PbZrN2 (Ima2)

PbZrN2 was derived from SnGeN2 (Ima2) by replacing Sn by Pb, then replacing Ge by Zr.

Our DFT code relaxed the cell in PBEsol, with our DFT code's soft PAW datasets, plane waves to 420 eV, Gaussian smearing of 0.02 eV. That geometry also served for the hybrid PBE0 (our DFT code). A copy was also relaxed with the machine-learned potential PET-OMat-S and PW91 (VASP).

Computing times, on virtual CPUs of a shared Intel Xeon (Granite Rapids) server
Method | k-points | One run
PBEsol (our DFT code) | 6×6×6 | 78 s on 1 CPU
PW91 (VASP) | 6×6×6 | not given
PBE0 (our DFT code) | 4×4×4 | 4 min on 1 CPU
PET-OMat-S | n/a | under 1 s on 1 CPU
One run is the wall time to compute the 8-atom cell from scratch, at fixed geometry with those k-points, plus any analysis of its bands, orbitals and charges, which differs between methods.

The PBE0 k-mesh misses a band edge, which was reached by a step of 0.22 eV along the PBEsol bands. Spin-orbit coupling is left out of the properties listed below, though the crystal holds Pb. In PBEsol, the conduction edge lies off the points of symmetry and was only roughly located, which at times puts the electron mass 10% or more off.

The crystal is orthorhombic (Ima2). Its primitive cell in POSCAR format:
PbZrN2
1.0
-3.0806 4.17 2.8042
3.0806 -4.17 2.8042
3.0806 4.17 -2.8042
N Zr Pb
4 2 2
Direct
0.0276 0.1388 0.3888
0.75 0.6388 0.6112
0.4077 0.9077 0.5
0.4077 0.4077 0
0.3888 0.5065 0.3823
0.1242 0.0065 0.6177
0.8031 0.447 0.8562
0.5908 0.947 0.1438

Zr has 4 N at 2.05 to 2.08 Å; Pb has 3 N at 2.31 to 2.41 Å.

Property | PBEsol | PBE0 | PET-OMat-S | PW91
Band gap (eV) | 1.93 | 3.40 | n/a | 1.97
Formation energy (eV/atom) | −0.673 | n/a | −0.692 | −0.685
Volume per atom (Å³) | 18.01 | n/a | 18.74 | 18.83
Mean static permittivity | 23.0 | n/a | n/a | n/a
Bulk modulus (GPa) | 71 | n/a | 66 | n/a
Harmonic-mean electron mass (m_e) | 0.414 | n/a | n/a | 0.433

In PBEsol the gap is indirect; the valence edge is mainly N p; the conduction edge is mainly Pb p and Zr d.

At 0 K, PBEsol finds no imaginary vibration at the zone centre.